Trigonal SnZr2MoS8 from first principles

This crystal was built from SnHf2MoS8 (P3m1; itself made from SnS2 by substitution) by replacing Hf by Zr.

Structure relaxed by PBE+D3(BJ) in the program VASP.

Computing times, on virtual CPUs of a shared server
Method | k-points | One run
PBE+D3(BJ) (VASP) | 11×11×2 | not given
MS2 (GPAW) | 11×11×2 | 5 min on 8 CPUs
One run is the wall time to compute the 12-atom cell from scratch, at fixed geometry with those k-points, plus any analysis of its bands, orbitals and charges, which differs between methods.

A machine-learned potential finds that this structure, once disturbed, distorts and gains at least 35 meV per atom. The density of states is a broadened average over interpolated bands, and can be 20% or more from the value at the Fermi level itself. The formation energy's elemental references include the S8 molecule.

The crystal is trigonal (P3m1). Its primitive cell in fractional coordinates:
a, b, c = 3.544, 3.544, 22.746 Å; α, β, γ = 90°, 90°, 120°
S 0.3333 0.6667 0.0605
S 0.6667 0.3333 0.1778
S 0.3333 0.6667 0.3115
S 0.6667 0.3333 0.4352
S 0.3333 0.6667 0.5674
S 0.6667 0.3333 0.6887
S 0.3333 0.6667 0.8209
S 0.6667 0.3333 0.9382
Mo 0 0 0.9993
Sn 0 0 0.2447
Zr 0 0 0.5013
Zr 0 0 0.7547

Method | Formation energy (eV/atom) | Volume per atom (Å³) | Density of states within 0.4 eV of E_F (states/eV per atom)
PBE+D3(BJ) | −1.080 | 20.62 | 0.25

It has no band gap in PBE+D3(BJ), and the states at the Fermi level are mainly Mo d.